Relaxed structures: HfTi2IrAu2Al3

In HfTi2IrAu2Al3, every Ir atom was replaced by Cu or Pt. Each began in the structure of HfTi2IrAu2Al3, and the atoms and the lattice relaxed within its symmetry.

HfTi2IrAu2Al3 (Amm2), relaxed in PBEsol (our DFT code):
{"group": "Amm2", "cell": {"a": 4.008, "b": 11.438, "c": 6.546}, "sites": [["Al", "2b", 0.5, 0, 0.3461], ["Al", "4e", 0.5, 0.1224, 0.7117], ["Au", "4e", 0.5, 0.1695, 0.0925], ["Hf", "2a", 0, 0, 0.0015], ["Ir", "2a", 0, 0, 0.5841], ["Ti", "4d", 0, 0.2023, 0.3907]]}

HfTi2IrAu2Al3 (Amm2), relaxed in optB88-vdW (VASP):
{"group": "Amm2", "cell": {"a": 4.029, "b": 11.553, "c": 6.617}, "sites": [["Al", "2b", 0.5, 0, 0.3458], ["Al", "4e", 0.5, 0.123, 0.7116], ["Au", "4e", 0.5, 0.1692, 0.0923], ["Hf", "2a", 0, 0, 0.9991], ["Ir", "2a", 0, 0, 0.5849], ["Ti", "4d", 0, 0.2012, 0.3919]]}

HfTi2IrAu2Al3 (Amm2), relaxed in TM (VASP):
{"group": "Amm2", "cell": {"a": 4.026, "b": 11.413, "c": 6.523}, "sites": [["Al", "2b", 0.5, 0, 0.3473], ["Al", "4e", 0.5, 0.1214, 0.7111], ["Au", "4e", 0.5, 0.1695, 0.0927], ["Hf", "2a", 0, 0, 0.0033], ["Ir", "2a", 0, 0, 0.5844], ["Ti", "4d", 0, 0.204, 0.3895]]}

HfTi2IrAu2Al3 (Amm2), relaxed in r2SCAN+SOC (our DFT code):
{"group": "Amm2", "cell": {"a": 4.031, "b": 11.456, "c": 6.554}, "sites": [["Al", "2b", 0.5, 0, 0.3464], ["Al", "4e", 0.5, 0.1221, 0.7118], ["Au", "4e", 0.5, 0.1696, 0.0926], ["Hf", "2a", 0, 0, 0.0017], ["Ir", "2a", 0, 0, 0.5835], ["Ti", "4d", 0, 0.2021, 0.3906]]}

HfTi2IrAu2Al3 (Amm2), relaxed in HSE06 (our DFT code):
{"group": "Amm2", "cell": {"a": 4.041, "b": 11.469, "c": 6.541}, "sites": [["Al", "2b", 0.5, 0, 0.3464], ["Al", "4e", 0.5, 0.1215, 0.7115], ["Au", "4e", 0.5, 0.1705, 0.0931], ["Hf", "2a", 0, 0, 0.0017], ["Ir", "2a", 0, 0, 0.5817], ["Ti", "4d", 0, 0.202, 0.3913]]}

HfTi2CuAu2Al3 (Amm2), relaxed in PBEsol (our DFT code):
{"group": "Amm2", "cell": {"a": 3.82, "b": 11.6, "c": 6.648}, "sites": [["Al", "2b", 0.5, 0, 0.3489], ["Al", "4e", 0.5, 0.122, 0.7106], ["Au", "4e", 0.5, 0.1696, 0.0925], ["Cu", "2a", 0, 0, 0.5864], ["Hf", "2a", 0, 0, 0.9978], ["Ti", "4d", 0, 0.2008, 0.3911]]}

HfTi2CuAu2Al3 (Amm2), relaxed in optB88-vdW (VASP):
{"group": "Amm2", "cell": {"a": 3.859, "b": 11.69, "c": 6.707}, "sites": [["Al", "2b", 0.5, 0, 0.3493], ["Al", "4e", 0.5, 0.1222, 0.7103], ["Au", "4e", 0.5, 0.1694, 0.0922], ["Cu", "2a", 0, 0, 0.5869], ["Hf", "2a", 0, 0, 0.9972], ["Ti", "4d", 0, 0.2001, 0.3915]]}

HfTi2PtAu2Al3 (Amm2), relaxed in optB88-vdW (VASP):
{"group": "Amm2", "cell": {"a": 4.003, "b": 11.624, "c": 6.654}, "sites": [["Al", "2b", 0.5, 0, 0.3441], ["Al", "4e", 0.5, 0.125, 0.7133], ["Au", "4e", 0.5, 0.1688, 0.0925], ["Hf", "2a", 0, 0, 0.0031], ["Pt", "2a", 0, 0, 0.5863], ["Ti", "4d", 0, 0.2044, 0.3882]]}

HfTi2PtAu2Al3 (Amm2), relaxed in TM (VASP):
{"group": "Amm2", "cell": {"a": 4.005, "b": 11.467, "c": 6.561}, "sites": [["Al", "2b", 0.5, 0, 0.346], ["Al", "4e", 0.5, 0.1232, 0.7128], ["Au", "4e", 0.5, 0.1691, 0.0929], ["Hf", "2a", 0, 0, 0.0068], ["Pt", "2a", 0, 0, 0.5858], ["Ti", "4d", 0, 0.2072, 0.3858]]}

HfTi2PtAu2Al3 (Amm2), relaxed in r2SCAN+SOC (our DFT code):
{"group": "Amm2", "cell": {"a": 4.002, "b": 11.529, "c": 6.594}, "sites": [["Al", "2b", 0.5, 0, 0.3449], ["Al", "4e", 0.5, 0.1241, 0.7133], ["Au", "4e", 0.5, 0.1692, 0.0928], ["Hf", "2a", 0, 0, 0.0049], ["Pt", "2a", 0, 0, 0.5851], ["Ti", "4d", 0, 0.205, 0.3872]]}

HfTi2PtAu2Al3 (Amm2), relaxed in HSE06 (our DFT code):
{"group": "Amm2", "cell": {"a": 4.015, "b": 11.541, "c": 6.58}, "sites": [["Al", "2b", 0.5, 0, 0.3447], ["Al", "4e", 0.5, 0.1236, 0.7134], ["Au", "4e", 0.5, 0.1701, 0.0933], ["Hf", "2a", 0, 0, 0.0056], ["Pt", "2a", 0, 0, 0.5832], ["Ti", "4d", 0, 0.2053, 0.3873]]}
